Crystal record: TaNbCr2Co2 (Imm2)

TaNbCr2Co2 was built from TaCr2 (Fd-3m) by replacing 50% of the Ta by Nb in an ordered pattern, then making a 1 + 1 superlattice of Cr and V (001) planes, then replacing V by Co.

VASP relaxed the cell in r2SCAN, with PBE PAW potentials (Cr, Co, Nb_sv, Ta_pv), a 500 eV cutoff, Gaussian smearing of 0.1 eV. A copy was also relaxed with PBEsol (VASP) and the machine-learned potential PET-OMat-S.

Computing times, on virtual CPUs of a shared AMD EPYC server
Method | k-points | One run
r2SCAN (VASP) | 10×10×10 | not given
r2SCAN (GPAW) | 10×10×10 | 7 min on 8 CPUs
PBEsol (VASP) | 10×10×10 | not given
v2-sregTM (VASP) | 10×10×10 | not given
PET-OMat-S | n/a | under 1 s on 1 CPU
One run is the wall time to compute the 6-atom cell from scratch, at fixed geometry with those k-points, plus any analysis of its bands, orbitals and charges, which differs between methods.

The properties listed below are for a state with no moment on Co or Cr. The density of states is a broadened average over interpolated bands, and can be 20% or more from the value at the Fermi level itself.

The crystal is orthorhombic (Imm2). Its primitive cell in JSON:
{"lattice_angstrom": [[2.3212, 2.4511, -3.4154], [-2.3212, -2.4511, -3.4154], [-4.6459, -0.0034, 0.0]], "species": ["Co", "Co", "Cr", "Cr", "Nb", "Ta"], "fractional": [[0.1251, 0.6233, 0.2509], [0.6233, 0.1251, 0.7491], [0.1248, 0.1248, 0.7497], [0.1248, 0.1248, 0.2503], [0.7544, 0.7544, 0.5], [0.4976, 0.4976, 0.0]]}

At 0 K, PET-OMat-S finds no imaginary vibration in a supercell of 48 atoms. In r2SCAN it is unstable against its elements.

Formation energy (eV/atom): r2SCAN gives 0.045, PBEsol gives −0.153, PET-OMat-S gives −0.132
Volume per atom (Å³): r2SCAN gives 12.96, PBEsol gives 12.77, PET-OMat-S gives 13.26
Bulk modulus (GPa): PET-OMat-S gives 210
Density of states at E_F (states/eV per atom): r2SCAN gives 1.25, PBEsol gives 1.35

It has no band gap in r2SCAN, and the states at the Fermi level are mainly Cr d and Co d.